Relaxed structures: SiSSe

Sheets with different numbers of (0001) layers were taken from layered SiSSe, stacked as in the bulk. Each sheet stands free in vacuum, and its atoms and in-plane lattice relaxed.

SiSSe (P3m1), relaxed in r2SCAN+D3(BJ) (our DFT code):
{"group": "P3m1", "cell": {"a": 3.378, "c": 6.0}, "sites": [["S", "1a", 0, 0, 0.2236], ["Se", "1b", "1/3", "2/3", 0.7685], ["Si", "1c", "2/3", "1/3", 0.0079]]}

SiSSe (P3m1), relaxed in r2SCAN+rVV10 (VASP):
{"group": "P3m1", "cell": {"a": 3.385, "c": 6.031}, "sites": [["S", "1a", 0, 0, 0.2228], ["Se", "1b", "1/3", "2/3", 0.7692], ["Si", "1c", "2/3", "1/3", 0.008]]}

A sheet of SiSSe (P3m1), 1 layer, relaxed in r2SCAN+D3(BJ) (our DFT code):
3
Lattice="3.3802 0 0 -1.6901 2.9274 0 0 0 15.757" pbc="T T F"
Se 0 0 6.513
Si 1.69 0.976 7.952
S 0 1.952 9.244

A sheet of SiSSe (P3m1), 1 layer, relaxed in r2SCAN+rVV10 (VASP):
3
Lattice="3.383 0 0 -1.6915 2.9298 0 0 0 15.757" pbc="T T F"
Se 0 0 6.511
Si 1.692 0.977 7.953
S 0 1.953 9.245

A sheet of SiSSe (P3m1), 2 layers, relaxed in r2SCAN+D3(BJ) (our DFT code):
6
Lattice="3.3791 0 0 -1.6896 2.9264 0 0 0 21.637" pbc="T T F"
Se 0 0 6.44
Si 1.69 0.975 7.88
S 0 1.951 9.171
Se 0 0 12.465
Si 1.69 0.975 13.905
S 0 1.951 15.197

A sheet of SiSSe (P3m1), 2 layers, relaxed in r2SCAN+rVV10 (VASP):
6
Lattice="3.3837 0 0 -1.6918 2.9304 0 0 0 21.637" pbc="T T F"
Se 0 0 6.421
Si 1.692 0.977 7.863
S 0 1.954 9.156
Se 0 0 12.48
Si 1.692 0.977 13.923
S 0 1.954 15.215

A sheet of SiSSe (P3m1), 3 layers, relaxed in r2SCAN+D3(BJ) (our DFT code):
9
Lattice="3.3789 0 0 -1.6895 2.9263 0 0 0 27.5169" pbc="T T F"
Se 0 0 6.38
Si 1.689 0.975 7.82
S 0 1.951 9.111
Se 0 0 12.394
Si 1.689 0.975 13.832
S 0 1.951 15.123
Se 0 0 18.406
Si 1.689 0.975 19.845
S 0 1.951 21.137

A sheet of SiSSe (P3m1), 3 layers, relaxed in r2SCAN+rVV10 (VASP):
9
Lattice="3.384 0 0 -1.692 2.9306 0 0 0 27.5169" pbc="T T F"
Se 0 0 6.335
Si 1.692 0.977 7.777
S 0 1.954 9.07
Se 0 0 12.392
Si 1.692 0.977 13.835
S 0 1.954 15.128
Se 0 0 18.444
Si 1.692 0.977 19.887
S 0 1.954 21.18

A sheet of SiSSe (P3m1), 5 layers, relaxed in r2SCAN+D3(BJ) (our DFT code):
15
Lattice="3.3786 0 0 -1.6893 2.926 0 0 0 39.2768" pbc="T T F"
Se 0 0 6.254
Si 1.689 0.975 7.694
S 0 1.951 8.985
Se 0 0 12.267
Si 1.689 0.975 13.706
S 0 1.951 14.997
Se 0 0 18.274
Si 1.689 0.975 19.712
S 0 1.951 21.003
Se 0 0 24.28
Si 1.689 0.975 25.718
S 0 1.951 27.009
Se 0 0 30.291
Si 1.689 0.975 31.731
S 0 1.951 33.023

A sheet of SiSSe (P3m1), 5 layers, relaxed in PBE+D3(BJ) (our DFT code):
15
Lattice="3.3724 0 0 -1.6862 2.9206 0 0 0 39.2768" pbc="T T F"
Se 0 0 6.48
Si 1.686 0.974 7.937
S 0 1.947 9.239
Se 0 0 12.373
Si 1.686 0.974 13.827
S 0 1.947 15.129
Se 0 0 18.259
Si 1.686 0.974 19.713
S 0 1.947 21.016
Se 0 0 24.146
Si 1.686 0.974 25.6
S 0 1.947 26.902
Se 0 0 30.036
Si 1.686 0.974 31.492
S 0 1.947 32.797

A sheet of SiSSe (P3m1), 5 layers, relaxed in r2SCAN+rVV10 (VASP):
15
Lattice="3.3845 0 0 -1.6922 2.931 0 0 0 39.2768" pbc="T T F"
Se 0 0 6.201
Si 1.692 0.977 7.644
S 0 1.954 8.936
Se 0 0 12.244
Si 1.692 0.977 13.687
S 0 1.954 14.98
Se 0 0 18.272
Si 1.692 0.977 19.714
S 0 1.954 21.007
Se 0 0 24.296
Si 1.692 0.977 25.739
S 0 1.954 27.031
Se 0 0 30.338
Si 1.692 0.977 31.781
S 0 1.954 33.074
